Relaxed structures: IrO2

In IrO2, one Ir atom in 8 was replaced by Al, Si or W. All runs used one cell of 24 atoms, in which the atoms and the lattice relaxed.

Al substituting for Ir in IrO2 (P42/mnm), 1 in 8, relaxed in r2SCAN (VASP):
{"group": "Immm", "cell": {"a": 6.348, "b": 6.36, "c": 12.528}, "sites": [["Al", "2d", 0, 0.5, 0], ["Ir", "2b", 0, 0.5, 0.5], ["Ir", "4i", 0, 0, 0.1233], ["Ir", "4i", 0, 0, 0.3751], ["Ir", "4j", 0, 0.5, 0.2457], ["O", "4g", 0, 0.1987, 0], ["O", "4h", 0, 0.1923, 0.5], ["O", "8l", 0, 0.1924, 0.2492], ["O", "8m", 0.1892, 0.5, 0.1189], ["O", "8m", 0.1925, 0.5, 0.3741]]}

Si substituting for Ir in IrO2 (P42/mnm), 1 in 8, relaxed in r2SCAN (VASP):
{"group": "Immm", "cell": {"a": 6.331, "b": 6.341, "c": 12.45}, "sites": [["Ir", "2b", 0, 0.5, 0.5], ["Ir", "4i", 0, 0, 0.1233], ["Ir", "4i", 0, 0, 0.3757], ["Ir", "4j", 0, 0.5, 0.2443], ["O", "4e", 0.1937, 0, 0], ["O", "4f", 0.2091, 0, 0.5], ["O", "8l", 0, 0.3082, 0.3738], ["O", "8l", 0, 0.3166, 0.1122], ["O", "8m", 0.1931, 0, 0.2509], ["Si", "2d", 0, 0.5, 0]]}

Si substituting for Ir in IrO2 (P42/mnm), 1 in 8, relaxed in PBEsol (VASP):
{"group": "Immm", "cell": {"a": 6.305, "b": 6.313, "c": 12.416}, "sites": [["Ir", "2b", 0, 0.5, 0.5], ["Ir", "4i", 0, 0, 0.1234], ["Ir", "4i", 0, 0, 0.3756], ["Ir", "4j", 0, 0.5, 0.2448], ["O", "4e", 0.1933, 0, 0], ["O", "4f", 0.2076, 0, 0.5], ["O", "8l", 0, 0.3085, 0.3739], ["O", "8l", 0, 0.316, 0.1133], ["O", "8m", 0.1928, 0, 0.2507], ["Si", "2d", 0, 0.5, 0]]}

W substituting for Ir in IrO2 (P42/mnm), 1 in 8, relaxed in r2SCAN (VASP):
{"group": "Immm", "cell": {"a": 6.405, "b": 6.448, "c": 12.649}, "sites": [["Ir", "2b", 0, 0.5, 0.5], ["Ir", "4i", 0, 0, 0.1247], ["Ir", "4i", 0, 0, 0.3734], ["Ir", "4j", 0, 0.5, 0.2504], ["O", "4e", 0.1927, 0, 0], ["O", "4f", 0.1959, 0, 0.5], ["O", "8l", 0, 0.3077, 0.3754], ["O", "8l", 0, 0.3092, 0.1188], ["O", "8m", 0.1925, 0, 0.2492], ["W", "2d", 0, 0.5, 0]]}

W substituting for Ir in IrO2 (P42/mnm), 1 in 8, relaxed in PBEsol (VASP):
{"group": "Immm", "cell": {"a": 6.371, "b": 6.405, "c": 12.615}, "sites": [["Ir", "2b", 0, 0.5, 0.5], ["Ir", "4i", 0, 0, 0.125], ["Ir", "4i", 0, 0, 0.3737], ["Ir", "4j", 0, 0.5, 0.2505], ["O", "4e", 0.1921, 0, 0], ["O", "4f", 0.1941, 0, 0.5], ["O", "8l", 0, 0.3077, 0.3756], ["O", "8l", 0, 0.3094, 0.1207], ["O", "8m", 0.1922, 0, 0.2493], ["W", "2d", 0, 0.5, 0]]}
